Mg2CdGe4O7 (R3m)

This crystal was built from Mg2CdZn4O7 (R3m; itself made from ZnO by substitution) by replacing Zn by Ge.

r2SCAN: meta-GGA DFT (VASP), gave the structure
MACE-MPA-0: machine-learned potential, relaxed for itself

Computing times, on virtual CPUs of a shared Intel Xeon server
Method | k-points | One run
r2SCAN (VASP) | 11×11×11 | 9.7 min on 16 CPUs
MACE-MPA-0 | n/a | under 1 s on 1 CPU
One run is the wall time to compute the 14-atom cell from scratch, at fixed geometry with those k-points, plus any analysis of its bands, orbitals and charges, which differs between methods.

An atom moved by 1.5 Å as the cell relaxed, so its bonds may not be those that it was built with. The cell's proportions changed by 29% as it relaxed. A machine-learned potential finds that this structure, once disturbed, distorts and gains at least 154 meV per atom. The density of states is a broadened average over interpolated bands, and can be 20% or more from the value at the Fermi level itself.

The crystal is trigonal (R3m). Its primitive cell in extended XYZ format, in Å:
14
Lattice="0 1.5961 -2.7645 0 3.1922 0 24.734 -1.5961 -0.9215" pbc="T T T"
O 24.187 0 -1.843
O 4.044 3.192 -1.843
O 8.496 1.596 -2.764
O 12.879 1.596 -0.921
O 15.499 0 -1.843
O 18.091 1.596 -2.764
O 21.861 1.596 -0.921
Mg 14.903 1.596 -0.921
Mg 17.519 0 -1.843
Ge 23.619 1.596 -0.921
Ge 3.159 1.596 -0.921
Ge 7.6 3.192 -1.843
Ge 11.794 1.596 -2.764
Cd 20.405 1.596 -2.764

Method | Formation energy (eV/atom) | Volume per atom (Å³) | Density of states within 0.4 eV of E_F (states/eV per atom)
r2SCAN | −1.386 | 15.59 | 0.22
MACE-MPA-0 | n/a | 16.52 | n/a

It has no band gap in r2SCAN, and the states at the Fermi level are mainly O p and Ge p.

At 0 K, MACE-MPA-0 finds a vibration that is very soft or unstable.